Computed properties of WCoNi2Si5 (P3m1)

The starting structure is that of NiSi2 (Fm-3m), with 1/6 of the Si replaced by W and 1/3 of the Ni replaced by Co in one ordered arrangement.

Method
The geometry is from r2SCAN (VASP, 450 eV cutoff) under symmetry constraints. Values from PBEsol (GPAW) and the machine-learned potential MACE-MPA-0 follow a separate relaxation.

Computing times, on virtual CPUs of a shared Intel Xeon server
Method | k-points | One run
r2SCAN (VASP) | 11×11×4 | not given
PBEsol (GPAW) | 11×11×4 | 2.3 min on 4 CPUs
MACE-MPA-0 | n/a | under 1 s on 1 CPU
One run is the wall time to compute the 9-atom cell from scratch, at fixed geometry with those k-points, plus any analysis of its bands, orbitals and charges, which differs between methods.

The properties listed below are for a state with no moment on Co or Ni. The density of states is a broadened average over interpolated bands, and can be 20% or more from the value at the Fermi level itself.

Properties
Property | r2SCAN | PBEsol | MACE-MPA-0
Formation energy (eV/atom) | −0.248 | −0.351 | −0.256
Volume per atom (Å³) | 13.26 | 13.28 | 13.59
Bulk modulus (GPa) | n/a | n/a | 173
Density of states at E_F (states/eV per atom) | 0.27 | 0.28 | n/a
Shear modulus (GPa) | n/a | n/a | 54
Debye temperature from elasticity (K) | n/a | n/a | 396

It has no band gap in r2SCAN, and the states at the Fermi level are mainly Ni d and W d.

Stability
At 0 K, PBEsol in the program VASP finds no imaginary vibration at the zone centre, though MACE-MPA-0 finds it unstable, with imaginary vibration in a supercell of 36 atoms (down to 40i cm⁻¹).

Structure
The crystal is trigonal (P3m1). Its primitive cell in POSCAR format:
WCoNi2Si5
1.0
3.7399 0 0
-1.87 3.2389 0
0 0 9.8491
Si Co Ni W
5 1 2 1
Direct
0.6667 0.3333 0.0755
0 0 0.2389
0.6667 0.3333 0.5783
0 0 0.7721
0.3333 0.6667 0.9195
0 0 0.0033
0.6667 0.3333 0.3125
0.3333 0.6667 0.6801
0.3333 0.6667 0.4197